Relaxed structures: Sc3AlN4

Biaxial strain was applied to Sc3AlN4 in the (001) plane. Positive strain is tensile. The atoms and the rest of the lattice relaxed, so that the only stress is the imposed one.

Sc3AlN4 (I4/mmm), relaxed in vdW-DF-cx (VASP):
{"group": "I4/mmm", "cell": {"a": 4.418, "c": 8.723}, "sites": [["Al", "2b", 0, 0, 0.5], ["N", "4c", 0, 0.5, 0], ["N", "4e", 0, 0, 0.26], ["Sc", "2a", 0, 0, 0], ["Sc", "4d", 0, 0.5, 0.25]]}

Sc3AlN4 (I4/mmm), relaxed in mBEEF (VASP):
{"group": "I4/mmm", "cell": {"a": 4.45, "c": 8.736}, "sites": [["Al", "2b", 0, 0, 0.5], ["N", "4c", 0, 0.5, 0], ["N", "4e", 0, 0, 0.2627], ["Sc", "2a", 0, 0, 0], ["Sc", "4d", 0, 0.5, 0.25]]}

Sc3AlN4 (I4/mmm), -1% biaxial strain in the (001) plane, relaxed in HSE06 (VASP):
{"group": "I4/mmm", "cell": {"a": 4.384, "c": 8.78}, "sites": [["Al", "2b", 0, 0, 0.5], ["N", "4c", 0, 0.5, 0], ["N", "4e", 0, 0, 0.2606], ["Sc", "2a", 0, 0, 0], ["Sc", "4d", 0, 0.5, 0.25]]}

Sc3AlN4 (I4/mmm), -1% biaxial strain in the (001) plane, relaxed in r2SCAN (VASP):
{"group": "I4/mmm", "cell": {"a": 4.395, "c": 8.798}, "sites": [["Al", "2b", 0, 0, 0.5], ["N", "4c", 0, 0.5, 0], ["N", "4e", 0, 0, 0.2616], ["Sc", "2a", 0, 0, 0], ["Sc", "4d", 0, 0.5, 0.25]]}

Sc3AlN4 (I4/mmm), -1% biaxial strain in the (001) plane, relaxed in vdW-DF-cx (VASP):
{"group": "I4/mmm", "cell": {"a": 4.374, "c": 8.773}, "sites": [["Al", "2b", 0, 0, 0.5], ["N", "4c", 0, 0.5, 0], ["N", "4e", 0, 0, 0.2597], ["Sc", "2a", 0, 0, 0], ["Sc", "4d", 0, 0.5, 0.25]]}

Sc3AlN4 (I4/mmm), -1% biaxial strain in the (001) plane, relaxed in mBEEF (VASP):
{"group": "I4/mmm", "cell": {"a": 4.406, "c": 8.787}, "sites": [["Al", "2b", 0, 0, 0.5], ["N", "4c", 0, 0.5, 0], ["N", "4e", 0, 0, 0.2624], ["Sc", "2a", 0, 0, 0], ["Sc", "4d", 0, 0.5, 0.25]]}

Sc3AlN4 (I4/mmm), -0.5% biaxial strain in the (001) plane, relaxed in HSE06 (VASP):
{"group": "I4/mmm", "cell": {"a": 4.406, "c": 8.752}, "sites": [["Al", "2b", 0, 0, 0.5], ["N", "4c", 0, 0.5, 0], ["N", "4e", 0, 0, 0.2608], ["Sc", "2a", 0, 0, 0], ["Sc", "4d", 0, 0.5, 0.25]]}

Sc3AlN4 (I4/mmm), -0.5% biaxial strain in the (001) plane, relaxed in vdW-DF-cx (VASP):
{"group": "I4/mmm", "cell": {"a": 4.396, "c": 8.748}, "sites": [["Al", "2b", 0, 0, 0.5], ["N", "4c", 0, 0.5, 0], ["N", "4e", 0, 0, 0.2599], ["Sc", "2a", 0, 0, 0], ["Sc", "4d", 0, 0.5, 0.25]]}

Sc3AlN4 (I4/mmm), -0.5% biaxial strain in the (001) plane, relaxed in mBEEF (VASP):
{"group": "I4/mmm", "cell": {"a": 4.428, "c": 8.761}, "sites": [["Al", "2b", 0, 0, 0.5], ["N", "4c", 0, 0.5, 0], ["N", "4e", 0, 0, 0.2625], ["Sc", "2a", 0, 0, 0], ["Sc", "4d", 0, 0.5, 0.25]]}

Sc3AlN4 (I4/mmm), +0.5% biaxial strain in the (001) plane, relaxed in HSE06 (VASP):
{"group": "I4/mmm", "cell": {"a": 4.451, "c": 8.697}, "sites": [["Al", "2b", 0, 0, 0.5], ["N", "4c", 0, 0.5, 0], ["N", "4e", 0, 0, 0.2612], ["Sc", "2a", 0, 0, 0], ["Sc", "4d", 0, 0.5, 0.25]]}

Sc3AlN4 (I4/mmm), +0.5% biaxial strain in the (001) plane, relaxed in vdW-DF-cx (VASP):
{"group": "I4/mmm", "cell": {"a": 4.44, "c": 8.698}, "sites": [["Al", "2b", 0, 0, 0.5], ["N", "4c", 0, 0.5, 0], ["N", "4e", 0, 0, 0.2602], ["Sc", "2a", 0, 0, 0], ["Sc", "4d", 0, 0.5, 0.25]]}

Sc3AlN4 (I4/mmm), +0.5% biaxial strain in the (001) plane, relaxed in mBEEF (VASP):
{"group": "I4/mmm", "cell": {"a": 4.472, "c": 8.712}, "sites": [["Al", "2b", 0, 0, 0.5], ["N", "4c", 0, 0.5, 0], ["N", "4e", 0, 0, 0.2628], ["Sc", "2a", 0, 0, 0], ["Sc", "4d", 0, 0.5, 0.25]]}

Sc3AlN4 (I4/mmm), +1% biaxial strain in the (001) plane, relaxed in HSE06 (VASP):
{"group": "I4/mmm", "cell": {"a": 4.473, "c": 8.67}, "sites": [["Al", "2b", 0, 0, 0.5], ["N", "4c", 0, 0.5, 0], ["N", "4e", 0, 0, 0.2613], ["Sc", "2a", 0, 0, 0], ["Sc", "4d", 0, 0.5, 0.25]]}

Sc3AlN4 (I4/mmm), +1% biaxial strain in the (001) plane, relaxed in vdW-DF-cx (VASP):
{"group": "I4/mmm", "cell": {"a": 4.462, "c": 8.675}, "sites": [["Al", "2b", 0, 0, 0.5], ["N", "4c", 0, 0.5, 0], ["N", "4e", 0, 0, 0.2604], ["Sc", "2a", 0, 0, 0], ["Sc", "4d", 0, 0.5, 0.25]]}

Sc3AlN4 (I4/mmm), +1% biaxial strain in the (001) plane, relaxed in mBEEF (VASP):
{"group": "I4/mmm", "cell": {"a": 4.495, "c": 8.689}, "sites": [["Al", "2b", 0, 0, 0.5], ["N", "4c", 0, 0.5, 0], ["N", "4e", 0, 0, 0.263], ["Sc", "2a", 0, 0, 0], ["Sc", "4d", 0, 0.5, 0.25]]}

Sc3AlN4 (I4/mmm), +1% biaxial strain in the (001) plane, other dimensions held, relaxed in HSE06 (VASP):
{"group": "I4/mmm", "cell": {"a": 4.473, "c": 8.724}, "sites": [["Al", "2b", 0, 0, 0.5], ["N", "4c", 0, 0.5, 0], ["N", "4e", 0, 0, 0.2612], ["Sc", "2a", 0, 0, 0], ["Sc", "4d", 0, 0.5, 0.25]]}

Sc3AlN4 (I4/mmm), +1% biaxial strain in the (001) plane, other dimensions held, relaxed in vdW-DF-cx (VASP):
{"group": "I4/mmm", "cell": {"a": 4.462, "c": 8.723}, "sites": [["Al", "2b", 0, 0, 0.5], ["N", "4c", 0, 0.5, 0], ["N", "4e", 0, 0, 0.2602], ["Sc", "2a", 0, 0, 0], ["Sc", "4d", 0, 0.5, 0.25]]}

Sc3AlN4 (I4/mmm), +1% biaxial strain in the (001) plane, other dimensions held, relaxed in mBEEF (VASP):
{"group": "I4/mmm", "cell": {"a": 4.495, "c": 8.737}, "sites": [["Al", "2b", 0, 0, 0.5], ["N", "4c", 0, 0.5, 0], ["N", "4e", 0, 0, 0.2628], ["Sc", "2a", 0, 0, 0], ["Sc", "4d", 0, 0.5, 0.25]]}
